Relaxed structures: FeGe2

A uniaxial stress strained FeGe2 along [100]. Positive strain is tensile. The atoms and the rest of the lattice relaxed, so that the only stress is the imposed one.

FeGe2 (I4/mcm), spin-polarized, relaxed in r2SCAN (VASP):
{"group": "I4/mcm", "cell": {"a": 5.92, "c": 4.909}, "sites": [["Fe", "4a", 0, 0, 0.25], ["Ge", "8h", 0.1547, 0.3453, 0.5]]}

FeGe2 (I4/mcm), +1% uniaxial strain along [100], spin-polarized, relaxed in r2SCAN (VASP):
{"group": "Ibam", "cell": {"a": 5.92, "b": 5.979, "c": 4.902}, "sites": [["Fe", "4a", 0, 0, 0.25], ["Ge", "8j", 0.1543, 0.3451, 0]]}

FeGe2 (I4/mcm), +1% uniaxial strain along [100], spin-polarized, relaxed in PBEsol (GPAW):
{"group": "Ibam", "cell": {"a": 5.812, "b": 5.877, "c": 4.878}, "sites": [["Fe", "4a", 0, 0, 0.25], ["Ge", "8j", 0.1561, 0.3434, 0]]}

FeGe2 (I4/mcm), +2% uniaxial strain along [100], spin-polarized, relaxed in r2SCAN (VASP):
{"group": "Ibam", "cell": {"a": 5.922, "b": 6.038, "c": 4.898}, "sites": [["Fe", "4a", 0, 0, 0.25], ["Ge", "8j", 0.154, 0.345, 0]]}

FeGe2 (I4/mcm), +2% uniaxial strain along [100], spin-polarized, relaxed in PBEsol (GPAW):
{"group": "Ibam", "cell": {"a": 5.805, "b": 5.936, "c": 4.869}, "sites": [["Fe", "4a", 0, 0, 0.25], ["Ge", "8j", 0.1559, 0.3432, 0]]}

FeGe2 (I4/mcm), +3% uniaxial strain along [100], spin-polarized, relaxed in r2SCAN (VASP):
{"group": "Ibam", "cell": {"a": 5.922, "b": 6.098, "c": 4.893}, "sites": [["Fe", "4a", 0, 0, 0.25], ["Ge", "8j", 0.1538, 0.3449, 0]]}

FeGe2 (I4/mcm), +3% uniaxial strain along [100], spin-polarized, relaxed in PBEsol (GPAW):
{"group": "Ibam", "cell": {"a": 5.799, "b": 5.994, "c": 4.86}, "sites": [["Fe", "4a", 0, 0, 0.25], ["Ge", "8j", 0.1557, 0.343, 0]]}

FeGe2 (I4/mcm), +3% uniaxial strain along [100], other dimensions held, spin-polarized, relaxed in r2SCAN (VASP):
{"group": "Ibam", "cell": {"a": 5.92, "b": 6.098, "c": 4.909}, "sites": [["Fe", "4a", 0, 0, 0.25], ["Ge", "8j", 0.1538, 0.3449, 0]]}

FeGe2 (I4/mcm), +3% uniaxial strain along [100], other dimensions held, spin-polarized, relaxed in PBEsol (GPAW):
{"group": "Ibam", "cell": {"a": 5.819, "b": 5.994, "c": 4.888}, "sites": [["Fe", "4a", 0, 0, 0.25], ["Ge", "8j", 0.1559, 0.3431, 0]]}
